Relaxed structures: MoAl

In MoAl, every Al atom was replaced by Si or Ge. Each began in the structure of MoAl, and the atoms and the lattice relaxed within its symmetry.

MoAl (P4/nmm), relaxed in r2SCAN-L (VASP):
{"group": "P4/nmm", "origin": 2, "cell": {"a": 3.222, "c": 5.871}, "sites": [["Al", "2c", 0.25, 0.25, 0.375], ["Mo", "2c", 0.25, 0.25, 0.8824]]}

MoSi (P4/nmm), relaxed in r2SCAN-L (VASP):
{"group": "P4/nmm", "origin": 2, "cell": {"a": 3.195, "c": 5.507}, "sites": [["Mo", "2c", 0.25, 0.25, 0.8515], ["Si", "2c", 0.25, 0.25, 0.3745]]}

MoGe (P4/nmm), relaxed in r2SCAN (VASP):
{"group": "P4/nmm", "origin": 2, "cell": {"a": 3.272, "c": 5.661}, "sites": [["Ge", "2c", 0.25, 0.25, 0.3638], ["Mo", "2c", 0.25, 0.25, 0.8589]]}

MoGe (P4/nmm), relaxed in PBEsol (VASP):
{"group": "P4/nmm", "origin": 2, "cell": {"a": 3.245, "c": 5.672}, "sites": [["Ge", "2c", 0.25, 0.25, 0.3632], ["Mo", "2c", 0.25, 0.25, 0.8595]]}

MoGe (P4/nmm), relaxed in r2SCAN-L (VASP):
{"group": "P4/nmm", "origin": 2, "cell": {"a": 3.287, "c": 5.686}, "sites": [["Ge", "2c", 0.25, 0.25, 0.3626], ["Mo", "2c", 0.25, 0.25, 0.8591]]}

MoSi (P4/nmm), held on the lattice of MoAl, relaxed in r2SCAN (VASP):
{"group": "P4/nmm", "origin": 2, "cell": {"a": 3.217, "c": 5.894}, "sites": [["Mo", "2c", 0.25, 0.25, 0.8498], ["Si", "2c", 0.25, 0.25, 0.3699]]}

MoSi (P4/nmm), held on the lattice of MoAl, relaxed in PBEsol (VASP):
{"group": "P4/nmm", "origin": 2, "cell": {"a": 3.202, "c": 5.881}, "sites": [["Mo", "2c", 0.25, 0.25, 0.8511], ["Si", "2c", 0.25, 0.25, 0.3687]]}

MoSi (P4/nmm), held on the lattice of MoAl, relaxed in r2SCAN-L (VASP):
{"group": "P4/nmm", "origin": 2, "cell": {"a": 3.222, "c": 5.871}, "sites": [["Mo", "2c", 0.25, 0.25, 0.8494], ["Si", "2c", 0.25, 0.25, 0.37]]}
